Relaxed structures: AuAg6

Hydrostatic pressure was applied to AuAg6. The atoms and the lattice relaxed at each pressure.

AuAg6 (R-3m), unstable to distortion according to a learned potential, relaxed in r2SCAN (VASP):
{"group": "R-3m", "cell": {"a": 4.626, "c": 19.797}, "sites": [["Ag", "6c", 0, 0, 0.1426], ["Ag", "6c", 0, 0, 0.2853], ["Ag", "6c", 0, 0, 0.4289], ["Au", "3a", 0, 0, 0]]}

AuAg6 (R-3m), unstable to distortion according to a learned potential, relaxed in PBEsol (VASP):
{"group": "R-3m", "cell": {"a": 4.563, "c": 19.538}, "sites": [["Ag", "6c", 0, 0, 0.1427], ["Ag", "6c", 0, 0, 0.2853], ["Ag", "6c", 0, 0, 0.4287], ["Au", "3a", 0, 0, 0]]}

AuAg6 (R-3m), unstable to distortion according to a learned potential, relaxed in OFR2 (VASP):
{"group": "R-3m", "cell": {"a": 4.58, "c": 19.597}, "sites": [["Ag", "6c", 0, 0, 0.1427], ["Ag", "6c", 0, 0, 0.2853], ["Ag", "6c", 0, 0, 0.4289], ["Au", "3a", 0, 0, 0]]}

AuAg6 (R-3m), at 2.5 GPa, relaxed in r2SCAN (VASP):
{"group": "R-3m", "cell": {"a": 4.593, "c": 19.656}, "sites": [["Ag", "6c", 0, 0, 0.1427], ["Ag", "6c", 0, 0, 0.2853], ["Ag", "6c", 0, 0, 0.4289], ["Au", "3a", 0, 0, 0]]}

AuAg6 (R-3m), at 2.5 GPa, relaxed in PBEsol (VASP):
{"group": "R-3m", "cell": {"a": 4.533, "c": 19.417}, "sites": [["Ag", "6c", 0, 0, 0.1427], ["Ag", "6c", 0, 0, 0.2853], ["Ag", "6c", 0, 0, 0.4287], ["Au", "3a", 0, 0, 0]]}

AuAg6 (R-3m), at 2.5 GPa, relaxed in OFR2 (VASP):
{"group": "R-3m", "cell": {"a": 4.547, "c": 19.467}, "sites": [["Ag", "6c", 0, 0, 0.1428], ["Ag", "6c", 0, 0, 0.2853], ["Ag", "6c", 0, 0, 0.4289], ["Au", "3a", 0, 0, 0]]}

AuAg6 (R-3m), at 5 GPa, relaxed in r2SCAN (VASP):
{"group": "R-3m", "cell": {"a": 4.563, "c": 19.527}, "sites": [["Ag", "6c", 0, 0, 0.1428], ["Ag", "6c", 0, 0, 0.2853], ["Ag", "6c", 0, 0, 0.4288], ["Au", "3a", 0, 0, 0]]}

AuAg6 (R-3m), at 5 GPa, relaxed in PBEsol (VASP):
{"group": "R-3m", "cell": {"a": 4.506, "c": 19.308}, "sites": [["Ag", "6c", 0, 0, 0.1428], ["Ag", "6c", 0, 0, 0.2852], ["Ag", "6c", 0, 0, 0.4287], ["Au", "3a", 0, 0, 0]]}

AuAg6 (R-3m), at 5 GPa, relaxed in OFR2 (VASP):
{"group": "R-3m", "cell": {"a": 4.519, "c": 19.356}, "sites": [["Ag", "6c", 0, 0, 0.1428], ["Ag", "6c", 0, 0, 0.2853], ["Ag", "6c", 0, 0, 0.4288], ["Au", "3a", 0, 0, 0]]}

AuAg6 (R-3m), at 7.5 GPa, relaxed in r2SCAN (VASP):
{"group": "R-3m", "cell": {"a": 4.535, "c": 19.414}, "sites": [["Ag", "6c", 0, 0, 0.1428], ["Ag", "6c", 0, 0, 0.2852], ["Ag", "6c", 0, 0, 0.4288], ["Au", "3a", 0, 0, 0]]}

AuAg6 (R-3m), at 7.5 GPa, relaxed in PBEsol (VASP):
{"group": "R-3m", "cell": {"a": 4.482, "c": 19.208}, "sites": [["Ag", "6c", 0, 0, 0.1429], ["Ag", "6c", 0, 0, 0.2852], ["Ag", "6c", 0, 0, 0.4287], ["Au", "3a", 0, 0, 0]]}

AuAg6 (R-3m), at 7.5 GPa, relaxed in OFR2 (VASP):
{"group": "R-3m", "cell": {"a": 4.494, "c": 19.254}, "sites": [["Ag", "6c", 0, 0, 0.1429], ["Ag", "6c", 0, 0, 0.2852], ["Ag", "6c", 0, 0, 0.4288], ["Au", "3a", 0, 0, 0]]}

AuAg6 (R-3m), at 10 GPa, relaxed in r2SCAN (VASP):
{"group": "R-3m", "cell": {"a": 4.51, "c": 19.311}, "sites": [["Ag", "6c", 0, 0, 0.1429], ["Ag", "6c", 0, 0, 0.2852], ["Ag", "6c", 0, 0, 0.4288], ["Au", "3a", 0, 0, 0]]}

AuAg6 (R-3m), at 10 GPa, relaxed in PBEsol (VASP):
{"group": "R-3m", "cell": {"a": 4.46, "c": 19.116}, "sites": [["Ag", "6c", 0, 0, 0.1429], ["Ag", "6c", 0, 0, 0.2852], ["Ag", "6c", 0, 0, 0.4287], ["Au", "3a", 0, 0, 0]]}

AuAg6 (R-3m), at 10 GPa, relaxed in OFR2 (VASP):
{"group": "R-3m", "cell": {"a": 4.471, "c": 19.158}, "sites": [["Ag", "6c", 0, 0, 0.143], ["Ag", "6c", 0, 0, 0.2852], ["Ag", "6c", 0, 0, 0.4288], ["Au", "3a", 0, 0, 0]]}
